Relaxed structures: NbSe2

In NbSe2, one Se atom in 24 (site 1 of 4) was replaced by P, Cl or Br. All runs used one cell of 36 atoms, in which the atoms and the lattice relaxed.

NbSe2 (P-6m2), relaxed in r2SCAN+D3(BJ) (VASP):
{"group": "P-6m2", "cell": {"a": 3.46, "c": 25.198}, "sites": [["Nb", "1a", 0, 0, 0], ["Nb", "1d", "1/3", "2/3", 0.5], ["Nb", "2g", 0, 0, 0.2482], ["Se", "2g", 0, 0, 0.4341], ["Se", "2h", "1/3", "2/3", 0.0658], ["Se", "2i", "2/3", "1/3", 0.1826], ["Se", "2i", "2/3", "1/3", 0.3143]]}

P substituting for Se (site 1 of 4) in NbSe2 (P-6m2), 1 in 24, relaxed in r2SCAN+D3(BJ) (VASP):
{"group": "P31m", "cell": {"a": 5.995, "c": 25.06}, "sites": [["Nb", "1a", 0, 0, 0.0003], ["Nb", "1a", 0, 0, 0.2489], ["Nb", "1a", 0, 0, 0.7512], ["Nb", "2b", "1/3", "2/3", 0.0002], ["Nb", "2b", "1/3", "2/3", 0.2496], ["Nb", "2b", "1/3", "2/3", 0.7511], ["Nb", "3c", 0, 0.334, 0.4973], ["P", "1a", 0, 0, 0.4417], ["Se", "1a", 0, 0, 0.5658], ["Se", "2b", "1/3", "2/3", 0.4314], ["Se", "2b", "1/3", "2/3", 0.5647], ["Se", "3c", 0, 0.3333, 0.9342], ["Se", "3c", 0, 0.3333, 0.0664], ["Se", "3c", 0, 0.666, 0.1836], ["Se", "3c", 0, 0.6665, 0.8171], ["Se", "3c", 0, 0.667, 0.6848], ["Se", "3c", 0, 0.6684, 0.3159]]}

P substituting for Se (site 1 of 4) in NbSe2 (P-6m2), 1 in 24, relaxed in rev-vdW-DF2 (VASP):
{"group": "P31m", "cell": {"a": 5.984, "c": 24.941}, "sites": [["Nb", "1a", 0, 0, 0.0002], ["Nb", "1a", 0, 0, 0.2486], ["Nb", "1a", 0, 0, 0.7515], ["Nb", "2b", "1/3", "2/3", 0.0002], ["Nb", "2b", "1/3", "2/3", 0.2493], ["Nb", "2b", "1/3", "2/3", 0.7513], ["Nb", "3c", 0, 0.335, 0.4975], ["P", "1a", 0, 0, 0.4407], ["Se", "1a", 0, 0, 0.5667], ["Se", "2b", "1/3", "2/3", 0.4303], ["Se", "2b", "1/3", "2/3", 0.5661], ["Se", "3c", 0, 0.3333, 0.933], ["Se", "3c", 0, 0.3333, 0.0675], ["Se", "3c", 0, 0.6658, 0.1822], ["Se", "3c", 0, 0.6664, 0.8185], ["Se", "3c", 0, 0.6672, 0.6839], ["Se", "3c", 0, 0.6687, 0.3168]]}

Cl substituting for Se (site 1 of 4) in NbSe2 (P-6m2), 1 in 24, relaxed in r2SCAN+D3(BJ) (VASP):
{"group": "P31m", "cell": {"a": 5.976, "c": 25.36}, "sites": [["Cl", "1a", 0, 0, 0.4377], ["Nb", "1a", 0, 0, 0.248], ["Nb", "1a", 0, 0, 0.7517], ["Nb", "1a", 0, 0, 0.9998], ["Nb", "2b", "1/3", "2/3", 0.2481], ["Nb", "2b", "1/3", "2/3", 0.7517], ["Nb", "2b", "1/3", "2/3", 0.9998], ["Nb", "3c", 0, 0.3362, 0.5005], ["Se", "1a", 0, 0, 0.5649], ["Se", "2b", "1/3", "2/3", 0.4346], ["Se", "2b", "1/3", "2/3", 0.5657], ["Se", "3c", 0, 0.3333, 0.0653], ["Se", "3c", 0, 0.3333, 0.9342], ["Se", "3c", 0, 0.6666, 0.1828], ["Se", "3c", 0, 0.6666, 0.8169], ["Se", "3c", 0, 0.6667, 0.6857], ["Se", "3c", 0, 0.6668, 0.314]]}

Cl substituting for Se (site 1 of 4) in NbSe2 (P-6m2), 1 in 24, relaxed in rev-vdW-DF2 (VASP):
{"group": "P31m", "cell": {"a": 5.97, "c": 25.139}, "sites": [["Cl", "1a", 0, 0, 0.437], ["Nb", "1a", 0, 0, 0.2476], ["Nb", "1a", 0, 0, 0.7522], ["Nb", "1a", 0, 0, 0.9998], ["Nb", "2b", "1/3", "2/3", 0.2476], ["Nb", "2b", "1/3", "2/3", 0.7523], ["Nb", "2b", "1/3", "2/3", 0.9998], ["Nb", "3c", 0, 0.3352, 0.5004], ["Se", "1a", 0, 0, 0.5666], ["Se", "2b", "1/3", "2/3", 0.4331], ["Se", "2b", "1/3", "2/3", 0.5668], ["Se", "3c", 0, 0.3333, 0.0666], ["Se", "3c", 0, 0.3333, 0.9329], ["Se", "3c", 0, 0.6664, 0.3148], ["Se", "3c", 0, 0.6666, 0.6849], ["Se", "3c", 0, 0.6667, 0.8188], ["Se", "3c", 0, 0.6667, 0.1809]]}

Br substituting for Se (site 1 of 4) in NbSe2 (P-6m2), 1 in 24, relaxed in r2SCAN+D3(BJ) (VASP):
{"group": "P31m", "cell": {"a": 5.987, "c": 25.411}, "sites": [["Br", "1a", 0, 0, 0.4332], ["Nb", "1a", 0, 0, 0.2471], ["Nb", "1a", 0, 0, 0.7522], ["Nb", "1a", 0, 0, 0.9995], ["Nb", "2b", "1/3", "2/3", 0.2471], ["Nb", "2b", "1/3", "2/3", 0.7522], ["Nb", "2b", "1/3", "2/3", 0.9995], ["Nb", "3c", 0, 0.339, 0.5021], ["Se", "1a", 0, 0, 0.5652], ["Se", "2b", "1/3", "2/3", 0.4363], ["Se", "2b", "1/3", "2/3", 0.5673], ["Se", "3c", 0, 0.3333, 0.0648], ["Se", "3c", 0, 0.3333, 0.9341], ["Se", "3c", 0, 0.6661, 0.3128], ["Se", "3c", 0, 0.6666, 0.8172], ["Se", "3c", 0, 0.6668, 0.182], ["Se", "3c", 0, 0.6669, 0.6864]]}

Br substituting for Se (site 1 of 4) in NbSe2 (P-6m2), 1 in 24, relaxed in rev-vdW-DF2 (VASP):
{"group": "P31m", "cell": {"a": 5.98, "c": 25.193}, "sites": [["Br", "1a", 0, 0, 0.4323], ["Nb", "1a", 0, 0, 0.2468], ["Nb", "1a", 0, 0, 0.7527], ["Nb", "1a", 0, 0, 0.9996], ["Nb", "2b", "1/3", "2/3", 0.2466], ["Nb", "2b", "1/3", "2/3", 0.7527], ["Nb", "2b", "1/3", "2/3", 0.9996], ["Nb", "3c", 0, 0.3382, 0.5019], ["Se", "1a", 0, 0, 0.5667], ["Se", "2b", "1/3", "2/3", 0.4346], ["Se", "2b", "1/3", "2/3", 0.5684], ["Se", "3c", 0, 0.3333, 0.0662], ["Se", "3c", 0, 0.3333, 0.9329], ["Se", "3c", 0, 0.6658, 0.3136], ["Se", "3c", 0, 0.6666, 0.819], ["Se", "3c", 0, 0.6668, 0.6856], ["Se", "3c", 0, 0.6669, 0.1802]]}
